Relaxed structures from a DFT study of interstitial Cu in Si2ON2 (Cmc21)

They can include metastable forms and reference structures, such as a clean host or a free molecule. Learned potentials proposed many of the starting structures, and made any amorphous part.

A periodic cell (CuN32O16Si32, charge -5), relaxed in DD-RSH-CAM:
81
Lattice="8.8846 -5.5009 0 -8.8846 -5.5009 0 0 -5.5009 -9.712" pbc="T T T"
Si -2.954 -12.974 -9.703
Si 1.555 -10.182 -9.675
Si -2.823 -7.45 -9.696
Si 2.811 -7.382 -9.7
O 4.522 -12.452 -9.608
Si -1.628 -10.264 -9.589
Si -7.4 -10.029 -9.583
O -4.509 -12.537 -9.535
Si 7.534 -10.105 -9.474
O -0.027 -9.93 -9.472
N 2.823 -14.438 -9.201
N -1.895 -11.837 -8.973
N -6.995 -11.674 -8.951
N 6.115 -9.009 -9.022
N 2.013 -11.67 -8.941
N -2.566 -8.983 -8.922
N 2.455 -8.909 -8.937
N -1.888 -6.262 -8.945
Cu 0.121 -14.621 -7.933
Si -1.05 -12.693 -7.607
Si -6.342 -9.035 -7.433
Si 1.571 -11.788 -7.262
Si 6.018 -9.11 -7.301
Si 2.862 -9.023 -7.26
Si -1.572 -6.303 -7.279
Si 1.5 -6.236 -7.277
Si -3.05 -9.077 -7.215
O -4.648 -9.159 -7.112
O -0.002 -11.618 -6.957
O 4.423 -9.269 -7.016
O -0.026 -6.657 -6.902
N -2.391 -13.155 -6.512
N 2.418 -13.022 -6.476
N 2.053 -10.3 -6.49
N -2.54 -7.528 -6.506
N 2.419 -7.55 -6.514
N -6.753 -10.425 -6.373
N 6.754 -10.403 -6.426
N -2.249 -10.251 -6.421
Si -1.653 -10.181 -4.92
Si 1.548 -10.169 -4.855
Si -6.036 -7.429 -4.851
Si 2.865 -7.425 -4.862
Si 6.067 -7.414 -4.893
Si -2.875 -7.459 -4.833
Si -1.613 -4.709 -4.831
Si 1.591 -4.709 -4.824
O -0.031 -9.911 -4.681
O 4.456 -7.201 -4.687
O -0.011 -4.477 -4.665
O -4.46 -7.201 -4.569
N -1.987 -11.673 -4.062
N 1.976 -11.659 -4.079
N -6.488 -8.906 -4.051
N 2.446 -8.913 -4.074
N 6.474 -8.91 -4.058
N -2.442 -8.91 -4.009
N -2.011 -6.183 -4.029
N 1.981 -6.187 -4.037
Si -2.876 -9.124 -2.368
Si 2.89 -9.078 -2.398
Si -7.296 -6.254 -2.399
Si -1.62 -6.347 -2.368
Si 1.555 -6.325 -2.4
Si 7.295 -6.262 -2.385
Si -2.806 -3.562 -2.401
Si 2.821 -3.552 -2.405
O 4.49 -9.258 -2.285
O 0.008 -12.026 -2.247
O -4.496 -9.323 -2.235
O -0.024 -6.591 -2.2
N -2.535 -7.591 -1.651
N 2.503 -7.532 -1.698
N -2.099 -10.382 -1.574
N 2.141 -10.368 -1.63
N -6.482 -7.584 -1.643
N 6.515 -7.613 -1.634
N -2.001 -4.856 -1.594
N 1.931 -4.816 -1.639
O 0.042 -9.671 -0.628
Si 2.981 -7.393 -0.05

A periodic cell (CuN32O16Si32, charge +3), relaxed in DD-RSH-CAM:
81
Lattice="8.8846 -5.5009 0 -8.8846 -5.5009 0 0 -5.5009 -9.712" pbc="T T T"
Si -7.24 -10.168 -9.709
O -0.015 -15.157 -9.472
O 4.456 -12.646 -9.465
O 0.02 -9.917 -9.492
O -4.501 -12.659 -9.448
Cu -0.571 -13.349 -9.083
N -2.27 -14.3 -8.951
N -1.838 -11.828 -8.963
N 1.892 -11.745 -8.972
N 2.447 -8.943 -8.95
N 2.478 -14.422 -8.923
N -6.975 -11.67 -8.946
N 6.935 -11.672 -8.945
N -2.465 -8.97 -8.94
Si 1.614 -11.838 -7.265
Si -6.001 -9.083 -7.25
Si -2.869 -9.055 -7.268
Si 2.863 -9.072 -7.296
Si -1.558 -6.321 -7.254
Si 1.577 -6.324 -7.254
O -0.008 -12.187 -7.176
Si -1.589 -11.802 -7.17
O 4.477 -9.341 -7.242
Si 6.035 -9.055 -7.195
O -4.429 -9.354 -7.072
O 0.004 -6.588 -7.061
N -2.479 -13.063 -6.479
N 2.474 -13.088 -6.502
N -6.903 -10.333 -6.505
N -1.966 -10.311 -6.511
N 1.997 -10.344 -6.523
N 6.94 -10.306 -6.513
N -2.47 -7.562 -6.521
N 2.483 -7.587 -6.522
Si -2.87 -7.417 -4.853
Si -1.565 -10.168 -4.83
Si 1.586 -10.191 -4.849
Si -6.007 -7.436 -4.832
Si 2.853 -7.437 -4.846
Si 5.99 -7.424 -4.801
Si -1.549 -4.665 -4.831
Si 1.582 -4.682 -4.837
O 0.008 -9.927 -4.668
O 4.426 -7.161 -4.627
O -4.435 -7.149 -4.635
O 0.012 -4.385 -4.626
N -1.982 -11.669 -4.082
N 1.971 -11.684 -4.082
N -6.398 -8.936 -4.081
N -2.462 -8.916 -4.09
N 2.468 -8.937 -4.091
N 6.411 -8.929 -4.077
N -1.952 -6.173 -4.096
N 1.945 -6.194 -4.084
Si -2.893 -9.08 -2.454
Si 2.867 -9.081 -2.435
Si -7.322 -6.328 -2.427
Si -1.56 -6.323 -2.448
Si 1.577 -6.34 -2.422
Si 7.307 -6.348 -2.433
Si -2.889 -3.587 -2.422
Si 2.861 -3.58 -2.422
O -0.012 -12.073 -2.18
O 4.434 -9.364 -2.192
O -4.445 -9.33 -2.17
O -0.006 -6.624 -2.123
N -1.987 -10.331 -1.666
N 1.959 -10.327 -1.653
N -6.439 -7.584 -1.657
N -2.487 -7.574 -1.68
N 2.468 -7.596 -1.654
N 6.421 -7.596 -1.651
N 1.984 -4.848 -1.662
N -1.992 -4.853 -1.648
Si -2.995 -7.374 -0.092
Si 7.324 -4.755 -0.052
Si 2.896 -7.447 -0.01
Si 1.587 -4.697 -0.016
Si -1.52 -4.635 -0.038
Si -2.87 -1.956 0.001
Si 2.781 -1.943 0

A periodic cell (CuN32O16Si32, charge +3, net moment 2 μB), relaxed in DD-RSH-CAM:
81
Lattice="8.8846 -5.5009 0 -8.8846 -5.5009 0 0 -5.5009 -9.712" pbc="T T T"
Si -2.872 -7.413 -9.706
Si 2.814 -7.442 -9.701
O 0.017 -15.187 -9.52
O -4.486 -12.657 -9.466
O 4.44 -12.603 -9.475
O -0.01 -9.878 -9.497
Cu -0.386 -13.255 -9.157
N 1.829 -11.762 -8.987
N -6.965 -11.68 -8.956
N -1.856 -11.732 -8.978
N 2.456 -8.955 -8.957
N 2.477 -14.421 -8.939
N -2.306 -14.318 -8.926
N 6.937 -11.651 -8.941
N -2.488 -8.922 -8.943
Si 1.575 -11.827 -7.273
Si -5.991 -9.077 -7.278
Si 2.876 -9.079 -7.297
Si -2.863 -9.033 -7.274
Si 6.033 -9.041 -7.255
Si -1.565 -6.291 -7.263
Si 1.574 -6.334 -7.279
Si -1.616 -11.782 -7.222
O 4.463 -9.34 -7.175
O -0.025 -12.178 -7.147
O -4.429 -9.326 -7.046
O 0.004 -6.552 -7.045
N 2.465 -13.081 -6.524
N -2.499 -13.041 -6.502
N -6.889 -10.333 -6.516
N -1.968 -10.293 -6.515
N 1.989 -10.347 -6.527
N 6.931 -10.286 -6.51
N 2.466 -7.591 -6.529
N -2.461 -7.544 -6.518
Si 1.575 -10.182 -4.859
Si -2.829 -7.414 -4.854
Si 2.859 -7.447 -4.862
Si -5.978 -7.349 -4.895
Si 1.517 -4.755 -4.892
Si -1.568 -10.166 -4.842
Si 5.988 -7.404 -4.828
Si -1.583 -4.64 -4.839
O 0.009 -9.936 -4.667
O -4.422 -7.214 -4.633
O 4.417 -7.145 -4.632
O 0.004 -4.352 -4.617
N -1.996 -11.651 -4.084
N 1.975 -11.694 -4.087
N -6.444 -8.917 -4.082
N -2.429 -8.898 -4.085
N 2.466 -8.937 -4.098
N 6.413 -8.896 -4.08
N 1.946 -6.19 -4.086
N -1.962 -6.146 -4.087
Si -2.858 -9.062 -2.446
Si 2.877 -9.08 -2.441
Si -7.322 -6.312 -2.421
Si -1.59 -6.297 -2.426
Si 1.557 -6.345 -2.417
Si 7.299 -6.319 -2.43
Si -2.877 -3.55 -2.421
O -4.444 -9.346 -2.284
Si 2.873 -3.583 -2.339
O -0.008 -12.063 -2.213
O 4.442 -9.332 -2.209
O -0.021 -6.612 -2.126
N -1.986 -10.314 -1.657
N 1.99 -10.332 -1.658
N -6.444 -7.585 -1.657
N -2.491 -7.563 -1.659
N 2.455 -7.595 -1.661
N -1.99 -4.815 -1.655
N 1.964 -4.844 -1.659
N 6.416 -7.563 -1.648
Si -2.946 -7.391 -0.03
Si 2.892 -7.435 -0.016
Si -7.262 -4.677 -0.008
Si 1.543 -4.686 -0.003
Si 7.3 -4.694 -0.02
Si -1.572 -4.631 -0.015

A periodic cell (CuN32O16Si32, charge +1), relaxed in HSE06:
81
Lattice="8.8846 -5.5009 0 -8.8846 -5.5009 0 0 -5.5009 -9.712" pbc="T T T"
Si -7.3 -10.133 -9.704
Si -1.577 -10.132 -9.705
Cu 4.446 -10.073 -9.611
O -4.439 -12.542 -9.469
O 4.445 -12.436 -9.492
O 0.011 -15.287 -9.445
O -0.003 -9.786 -9.446
N -2.578 -14.445 -8.977
N 2.53 -14.398 -8.952
N -2.523 -8.896 -8.953
N 2.585 -8.945 -8.977
N -6.943 -11.654 -8.948
N -1.935 -11.653 -8.949
N 1.935 -11.653 -8.946
N 6.955 -11.652 -8.947
Si -1.571 -11.791 -7.271
Si 1.564 -11.801 -7.267
Si 2.869 -9.053 -7.252
Si 6.022 -9.052 -7.252
Si -6.005 -9.042 -7.269
Si -2.873 -9.041 -7.27
Si -1.558 -6.3 -7.268
Si 1.577 -6.291 -7.271
O -0.004 -12.127 -7.032
O -4.439 -9.364 -7.02
O 4.445 -9.396 -7.028
O 0.01 -6.626 -7.034
N -2.495 -13.041 -6.527
N 2.498 -13.035 -6.518
N -6.931 -10.286 -6.522
N -1.947 -10.284 -6.523
N 1.934 -10.287 -6.52
N 6.957 -10.286 -6.521
N -2.493 -7.533 -6.518
N 2.5 -7.542 -6.527
Si -1.578 -10.139 -4.848
Si 1.559 -10.138 -4.843
Si -6.007 -7.381 -4.846
Si -2.872 -7.38 -4.846
Si 2.874 -7.394 -4.848
Si 6.016 -7.393 -4.848
Si -1.552 -4.637 -4.844
Si 1.584 -4.638 -4.848
O -0.01 -9.808 -4.599
O 4.445 -7.074 -4.614
O -4.439 -7.046 -4.598
O 0.017 -4.306 -4.599
N -1.949 -11.649 -4.097
N 1.941 -11.649 -4.093
N -6.36 -8.902 -4.092
N -2.518 -8.901 -4.092
N 2.493 -8.901 -4.094
N 6.398 -8.9 -4.094
N -1.934 -6.147 -4.093
N 1.954 -6.149 -4.096
Si 2.876 -9.051 -2.424
Si -2.854 -9.043 -2.421
Si -7.317 -6.293 -2.423
Si -1.562 -6.292 -2.423
Si 1.572 -6.305 -2.43
Si 7.318 -6.304 -2.431
Si -2.87 -3.549 -2.425
Si 2.861 -3.543 -2.421
O 0 -12.121 -2.17
O 4.445 -9.372 -2.176
O 0.005 -6.618 -2.169
O -4.439 -9.386 -2.088
N -1.939 -10.293 -1.665
N 1.95 -10.29 -1.662
N -6.393 -7.54 -1.664
N -2.486 -7.539 -1.665
N 2.5 -7.539 -1.667
N 6.389 -7.538 -1.668
N -1.944 -4.787 -1.662
N 1.946 -4.793 -1.665
Si -2.871 -7.37 -0.002
Si 2.865 -7.386 0
Si 1.548 -4.652 0.001
Si 7.343 -4.651 0
Si -2.859 -1.885 0
Si 2.878 -1.869 -0.002

A periodic cell (CuN32O16Si32, charge +1), relaxed in DD-RSH-CAM:
81
Lattice="8.8846 -5.5009 0 -8.8846 -5.5009 0 0 -5.5009 -9.712" pbc="T T T"
Si 2.865 -12.899 -9.707
Si 1.552 -10.162 -9.709
Si 7.339 -10.161 -9.708
Si -7.295 -10.143 -9.702
Si -1.583 -10.143 -9.702
Si -2.859 -7.398 -9.707
Cu 4.446 -10.047 -9.609
O 0.012 -15.35 -9.48
O -4.439 -12.615 -9.508
O 4.446 -12.511 -9.516
O -0.006 -9.849 -9.481
N -2.546 -14.438 -8.967
N 2.553 -8.938 -8.967
N 2.495 -14.393 -8.939
N -6.911 -11.648 -8.936
N -1.967 -11.648 -8.936
N 1.976 -11.643 -8.934
N 6.915 -11.642 -8.934
N -2.488 -8.892 -8.938
Si -1.574 -11.781 -7.268
Si 1.571 -11.792 -7.265
Si -6.01 -9.034 -7.266
Si -2.868 -9.033 -7.266
Si 2.864 -9.042 -7.253
Si 6.027 -9.041 -7.252
Si -1.566 -6.29 -7.265
Si 1.58 -6.281 -7.268
O -0.002 -12.057 -7.07
O -4.439 -9.297 -7.057
O 4.445 -9.332 -7.077
O 0.008 -6.556 -7.07
N -2.46 -13.047 -6.514
N 2.466 -13.042 -6.503
N -6.897 -10.293 -6.508
N -1.981 -10.292 -6.507
N 1.969 -10.293 -6.508
N 6.923 -10.292 -6.508
N -2.46 -7.54 -6.504
N 2.465 -7.547 -6.514
Si -1.583 -10.149 -4.843
Si 1.564 -10.147 -4.841
Si -6.012 -7.391 -4.842
Si -2.867 -7.391 -4.842
Si 2.869 -7.403 -4.845
Si 6.021 -7.403 -4.845
Si -1.558 -4.646 -4.841
Si 1.59 -4.648 -4.844
O 4.445 -7.143 -4.655
O -0.009 -9.877 -4.633
O -4.439 -7.118 -4.627
O 0.016 -4.375 -4.633
N -1.983 -11.644 -4.082
N 1.973 -11.643 -4.08
N -6.391 -8.897 -4.077
N -2.487 -8.897 -4.076
N 2.461 -8.894 -4.081
N 6.43 -8.894 -4.08
N -1.967 -6.141 -4.081
N 1.99 -6.143 -4.082
Si -2.853 -9.034 -2.414
Si 2.871 -9.042 -2.421
Si -7.314 -6.282 -2.42
Si -1.566 -6.282 -2.42
Si 1.581 -6.296 -2.425
Si 7.31 -6.297 -2.425
Si -2.866 -3.542 -2.421
Si 2.859 -3.533 -2.414
O -0.002 -12.049 -2.204
O 4.445 -9.306 -2.209
O 0.008 -6.548 -2.204
O -4.44 -9.318 -2.099
N -6.428 -7.544 -1.652
N -2.45 -7.545 -1.652
N 2.47 -7.546 -1.653
N 6.421 -7.547 -1.653
N -1.982 -10.304 -1.646
N 1.982 -10.295 -1.65
N -1.978 -4.795 -1.649
N 1.987 -4.802 -1.648
Si -2.865 -7.379 0
Si 2.871 -1.878 0

A periodic cell (CuN32O16Si32, charge +2, atomic moments summing to 0.9 μB), relaxed in r2SCAN:
81
Lattice="8.8846 -5.5009 0 -8.8846 -5.5009 0 0 -5.5009 -9.712" pbc="T T T"
Cu -0.008 -12.878 -9.557
O 0.004 -15.128 -9.525
O 0.003 -9.777 -9.482
O -4.435 -12.537 -9.439
O 4.442 -12.536 -9.442
N -2.508 -14.439 -8.958
N 2.518 -14.44 -8.958
N -1.759 -11.771 -9.012
N 1.766 -11.77 -9.009
N -6.989 -11.686 -8.97
N 6.994 -11.685 -8.97
N -2.523 -8.953 -8.969
N 2.528 -8.951 -8.968
Si -5.996 -9.094 -7.27
Si -2.868 -9.078 -7.284
Si 2.872 -9.079 -7.284
Si 6.001 -9.094 -7.27
Si -1.557 -6.329 -7.277
Si 1.564 -6.329 -7.277
Si -1.565 -11.848 -7.237
Si 1.571 -11.848 -7.238
O 0.002 -12.227 -7.007
O -4.431 -9.431 -7.044
O 4.436 -9.432 -7.046
O 0.003 -6.662 -7.014
N -1.932 -10.327 -6.552
N 1.937 -10.327 -6.55
N -2.531 -13.069 -6.541
N 2.535 -13.069 -6.539
N -6.944 -10.318 -6.53
N 6.95 -10.318 -6.53
N -2.495 -7.569 -6.542
N 2.501 -7.57 -6.541
Si -1.568 -10.183 -4.863
Si 1.571 -10.184 -4.862
Si -5.984 -7.422 -4.854
Si -2.855 -7.425 -4.863
Si 2.86 -7.425 -4.862
Si 5.989 -7.422 -4.854
Si -1.56 -4.662 -4.854
Si 1.567 -4.662 -4.854
O 0.002 -9.859 -4.63
O -4.419 -7.082 -4.601
O 4.424 -7.083 -4.599
O 0.003 -4.316 -4.596
N -1.949 -11.692 -4.113
N 1.953 -11.692 -4.112
N -6.365 -8.937 -4.11
N -2.492 -8.94 -4.117
N 2.495 -8.94 -4.117
N 6.371 -8.937 -4.11
N -1.903 -6.194 -4.107
N 1.907 -6.195 -4.104
Si -2.869 -9.101 -2.453
Si 2.872 -9.101 -2.453
Si -7.314 -6.344 -2.442
Si -1.582 -6.327 -2.437
Si 1.584 -6.326 -2.434
Si 7.319 -6.344 -2.443
Si -2.881 -3.575 -2.44
Si 2.887 -3.575 -2.439
O 0.002 -12.172 -2.185
O -4.433 -9.406 -2.169
O 4.437 -9.403 -2.17
O 0.001 -6.683 -2.035
N -1.94 -10.33 -1.685
N 1.945 -10.33 -1.685
N -6.374 -7.571 -1.675
N -2.49 -7.587 -1.677
N 2.491 -7.587 -1.674
N 6.381 -7.571 -1.675
N -1.953 -4.823 -1.682
N 1.956 -4.823 -1.682
Si -2.902 -7.448 -0.021
Si 2.906 -7.445 -0.017
Si -7.296 -4.672 -0.02
Si 7.304 -4.672 -0.022
Si -1.552 -4.631 -0.031
Si 1.559 -4.634 -0.029
Si -2.862 -1.913 -0.006
Si 2.868 -1.913 -0.005

A periodic cell (CuN32O16Si32, charge +2, atomic moments summing to 0.9 μB), relaxed in r2SCAN:
81
Lattice="8.8846 -5.5009 0 -8.8846 -5.5009 0 0 -5.5009 -9.712" pbc="T T T"
Cu 4.439 -10.12 -9.601
O -4.44 -12.552 -9.471
O 4.447 -12.405 -9.519
O 0.006 -15.29 -9.441
O -0.001 -9.793 -9.437
N 2.552 -14.439 -8.966
N -6.97 -11.703 -8.966
N -1.912 -11.703 -8.965
N 1.947 -11.683 -8.96
N 6.951 -11.685 -8.96
N 2.668 -9.017 -9.007
N 6.221 -9.018 -9.007
N -2.546 -8.939 -8.967
Si -1.565 -11.83 -7.282
Si 1.565 -11.842 -7.275
Si -6.001 -9.082 -7.276
Si -2.877 -9.082 -7.277
Si -1.559 -6.342 -7.274
Si 1.57 -6.327 -7.283
Si 2.873 -9.091 -7.242
Si 6.015 -9.092 -7.242
O 0 -12.176 -7.04
O 4.444 -9.451 -7.008
O -4.439 -9.409 -7.011
O 0.006 -6.673 -7.035
N -2.501 -13.074 -6.548
N 2.51 -13.067 -6.534
N -6.941 -10.319 -6.54
N -1.937 -10.32 -6.541
N 1.918 -10.319 -6.54
N 6.969 -10.319 -6.539
N -2.504 -7.567 -6.534
N 2.506 -7.572 -6.549
Si -1.579 -10.175 -4.864
Si 1.554 -10.174 -4.854
Si -6.004 -7.416 -4.858
Si -2.873 -7.415 -4.858
Si 2.874 -7.427 -4.863
Si 6.015 -7.428 -4.863
Si -1.549 -4.672 -4.854
Si 1.584 -4.673 -4.864
O -0.013 -9.845 -4.601
O -4.439 -7.081 -4.603
O 4.444 -7.108 -4.626
O 0.018 -4.341 -4.603
N -1.949 -11.686 -4.111
N 1.939 -11.687 -4.109
N -6.355 -8.941 -4.108
N -2.523 -8.942 -4.108
N 2.493 -8.937 -4.113
N 6.396 -8.937 -4.113
N -1.931 -6.186 -4.109
N 1.951 -6.186 -4.112
Si -2.859 -9.076 -2.441
Si 2.875 -9.093 -2.442
Si -7.319 -6.327 -2.439
Si -1.561 -6.327 -2.438
Si 1.573 -6.348 -2.447
Si 7.314 -6.349 -2.447
Si -2.869 -3.593 -2.442
Si 2.861 -3.577 -2.442
O -0.003 -12.155 -2.177
O 4.445 -9.414 -2.191
O 0.007 -6.658 -2.174
O 4.443 -3.938 -2.072
N -1.96 -10.336 -1.668
N 1.943 -10.324 -1.673
N -6.389 -7.575 -1.679
N -2.493 -7.575 -1.679
N 2.505 -7.577 -1.683
N 6.385 -7.578 -1.683
N -1.935 -4.822 -1.673
N 1.961 -4.835 -1.67
Si -2.877 -7.389 -0.022
Si 2.866 -7.428 -0.018
Si -7.302 -4.665 -0.003
Si -1.578 -4.666 -0.004
Si 1.536 -4.689 -0.014
Si 7.353 -4.69 -0.012
Si -2.856 -1.927 -0.017
Si 2.881 -1.887 -0.023

A periodic cell (CuN32O16Si32, atomic moments summing to 0.5 μB), relaxed in r2SCAN:
81
Lattice="8.8846 -5.5009 0 -8.8846 -5.5009 0 0 -5.5009 -9.712" pbc="T T T"
Si 2.866 -12.946 -9.706
Cu 4.444 -10.141 -9.703
Si -2.86 -7.445 -9.706
O -0.031 -15.353 -9.468
O -4.439 -12.554 -9.454
O 0.036 -9.852 -9.469
O 4.445 -12.781 -9.367
N 2.451 -14.445 -8.953
N -6.962 -11.688 -8.96
N -1.916 -11.688 -8.959
N 1.935 -11.702 -8.96
N 6.955 -11.702 -8.961
N -2.446 -8.945 -8.953
N -2.514 -14.427 -8.946
N 2.52 -8.926 -8.947
Si -1.559 -11.827 -7.281
Si 1.579 -11.834 -7.285
Si -6.015 -9.084 -7.294
Si -2.864 -9.084 -7.295
Si 2.869 -9.067 -7.259
Si 6.02 -9.067 -7.259
Si -1.574 -6.333 -7.285
Si 1.564 -6.326 -7.282
O -4.44 -9.418 -7.068
O 0.009 -12.151 -7.019
O 4.444 -9.354 -6.972
O -0.004 -6.649 -7.019
N -2.484 -13.062 -6.521
N 2.508 -13.071 -6.539
N -6.94 -10.321 -6.531
N -1.94 -10.321 -6.532
N 1.957 -10.323 -6.53
N 6.932 -10.323 -6.53
N -2.503 -7.571 -6.538
N 2.488 -7.561 -6.521
Si -1.555 -10.173 -4.865
Si 1.588 -10.174 -4.855
Si -6.014 -7.423 -4.867
Si -2.865 -7.423 -4.867
Si 2.872 -7.415 -4.851
Si 6.017 -7.415 -4.851
Si -1.583 -4.673 -4.856
Si 1.56 -4.671 -4.864
O 0.017 -9.855 -4.62
O -4.439 -7.117 -4.615
O 4.445 -7.086 -4.612
O -0.012 -4.354 -4.62
N -1.938 -11.679 -4.103
N 1.961 -11.68 -4.101
N -6.423 -8.918 -4.117
N -2.456 -8.919 -4.117
N 2.506 -8.929 -4.099
N 6.384 -8.929 -4.099
N -1.955 -6.178 -4.101
N 1.943 -6.177 -4.104
Si -2.851 -9.074 -2.458
Si 2.855 -3.574 -2.458
Si 2.873 -9.081 -2.424
Si -7.308 -6.331 -2.433
Si -1.572 -6.331 -2.432
Si 1.57 -6.331 -2.434
Si 7.319 -6.332 -2.433
Si -2.868 -3.58 -2.424
O -4.44 -9.403 -2.333
O 0.006 -12.175 -2.189
O 4.444 -9.417 -2.178
O -0.001 -6.674 -2.19
N -1.913 -10.305 -1.702
N 1.934 -10.32 -1.675
N -6.37 -7.569 -1.674
N -2.51 -7.57 -1.674
N 2.51 -7.563 -1.673
N 6.379 -7.564 -1.673
N -1.93 -4.819 -1.675
N 1.917 -4.804 -1.702
Si -2.868 -7.402 -0.001
Si -7.345 -4.675 -0.003
Si -1.535 -4.676 -0.004
Si 1.607 -4.688 -0.012
Si 7.283 -4.688 -0.012
Si 2.874 -1.901 -0.002
